Relaxed structures: CaSnO3

In CaSnO3, every Sn atom was replaced by Si or Ti. Each began in the structure of CaSnO3, and the atoms and the lattice relaxed within its symmetry.

CaSnO3 (Imma), relaxed in HSE06 (our DFT code):
{"group": "Imma", "cell": {"a": 5.64, "b": 7.911, "c": 5.594}, "sites": [["Ca", "4e", 0, 0.25, 0.5222], ["O", "4e", 0, 0.25, 0.1088], ["O", "8g", 0.25, 0.0613, 0.75], ["Sn", "4a", 0, 0, 0]]}

CaSnO3 (Imma), relaxed in PBEsol (our DFT code):
{"group": "Imma", "cell": {"a": 5.641, "b": 7.923, "c": 5.604}, "sites": [["Ca", "4e", 0, 0.25, 0.5238], ["O", "4e", 0, 0.25, 0.1135], ["O", "8g", 0.25, 0.0648, 0.75], ["Sn", "4a", 0, 0, 0]]}

CaSnO3 (Imma), relaxed in LDA (SIESTA):
{"group": "Imma", "cell": {"a": 5.593, "b": 7.906, "c": 5.602}, "sites": [["Ca", "4e", 0, 0.25, 0.4762], ["O", "4e", 0, 0.25, 0.8824], ["O", "8g", 0.25, 0.0692, 0.25], ["Sn", "4a", 0, 0, 0]]}

CaSiO3 (Imma), relaxed in HSE06 (our DFT code):
{"group": "Imma", "cell": {"a": 5.045, "b": 7.117, "c": 5.056}, "sites": [["Ca", "4e", 0, 0.25, 0.4995], ["O", "4e", 0, 0.25, 0.971], ["O", "8g", 0.25, 0.0147, 0.25], ["Si", "4a", 0, 0, 0]]}

CaSiO3 (Imma), relaxed in PBEsol (our DFT code):
{"group": "Imma", "cell": {"a": 5.049, "b": 7.112, "c": 5.07}, "sites": [["Ca", "4e", 0, 0.25, 0.4989], ["O", "4e", 0, 0.25, 0.961], ["O", "8g", 0.25, 0.0201, 0.25], ["Si", "4a", 0, 0, 0]]}

CaSiO3 (Imma), relaxed in r2SCAN (our DFT code):
{"group": "Imma", "cell": {"a": 5.051, "b": 7.124, "c": 5.062}, "sites": [["Ca", "4e", 0, 0.25, 0.4995], ["O", "4e", 0, 0.25, 0.971], ["O", "8g", 0.25, 0.0148, 0.25], ["Si", "4a", 0, 0, 0]]}

CaSiO3 (Imma), relaxed in LDA (SIESTA):
{"group": "Imma", "cell": {"a": 5.013, "b": 7.069, "c": 5.03}, "sites": [["Ca", "4e", 0, 0.25, 0.4994], ["O", "4e", 0, 0.25, 0.9675], ["O", "8g", 0.25, 0.0166, 0.25], ["Si", "4a", 0, 0, 0]]}

CaTiO3 (Imma), relaxed in HSE06 (our DFT code):
{"group": "Imma", "cell": {"a": 5.412, "b": 7.589, "c": 5.414}, "sites": [["Ca", "4e", 0, 0.25, 0.4886], ["O", "4e", 0, 0.25, 0.9186], ["O", "8g", 0.25, 0.0439, 0.25], ["Ti", "4a", 0, 0, 0]]}

CaTiO3 (Imma), relaxed in PBEsol (our DFT code):
{"group": "Imma", "cell": {"a": 5.404, "b": 7.571, "c": 5.411}, "sites": [["Ca", "4e", 0, 0.25, 0.487], ["O", "4e", 0, 0.25, 0.9135], ["O", "8g", 0.25, 0.0471, 0.25], ["Ti", "4a", 0, 0, 0]]}

CaTiO3 (Imma), relaxed in LDA (SIESTA):
{"group": "Imma", "cell": {"a": 5.345, "b": 7.498, "c": 5.379}, "sites": [["Ca", "4e", 0, 0.25, 0.4881], ["O", "4e", 0, 0.25, 0.9134], ["O", "8g", 0.25, 0.0473, 0.25], ["Ti", "4a", 0, 0, 0]]}

CaTiO3 (Imma), held on the lattice of CaSnO3, relaxed in HSE06 (our DFT code):
{"group": "Imma", "cell": {"a": 5.64, "b": 7.911, "c": 5.594}, "sites": [["Ca", "4e", 0, 0.25, 0.5134], ["O", "4e", 0, 0.25, 0.0705], ["O", "8g", 0.25, 0.0386, 0.75], ["Ti", "4a", 0, 0, 0]]}

CaTiO3 (Imma), held on the lattice of CaSnO3, relaxed in PBEsol (our DFT code):
{"group": "Imma", "cell": {"a": 5.641, "b": 7.923, "c": 5.604}, "sites": [["Ca", "4e", 0, 0.25, 0.5161], ["O", "4e", 0, 0.25, 0.0755], ["O", "8g", 0.25, 0.0418, 0.75], ["Ti", "4a", 0, 0, 0]]}

CaTiO3 (Imma), held on the lattice of CaSnO3, relaxed in r2SCAN (our DFT code):
{"group": "Imma", "cell": {"a": 5.64, "b": 7.916, "c": 5.608}, "sites": [["Ca", "4e", 0, 0.25, 0.5142], ["O", "4e", 0, 0.25, 0.0747], ["O", "8g", 0.25, 0.041, 0.75], ["Ti", "4a", 0, 0, 0]]}

CaTiO3 (Imma), held on the lattice of CaSnO3, relaxed in LDA (SIESTA):
{"group": "Imma", "cell": {"a": 5.593, "b": 7.906, "c": 5.603}, "sites": [["Ca", "4e", 0, 0.25, 0.4845], ["O", "4e", 0, 0.25, 0.9257], ["O", "8g", 0.25, 0.0415, 0.25], ["Ti", "4a", 0, 0, 0]]}
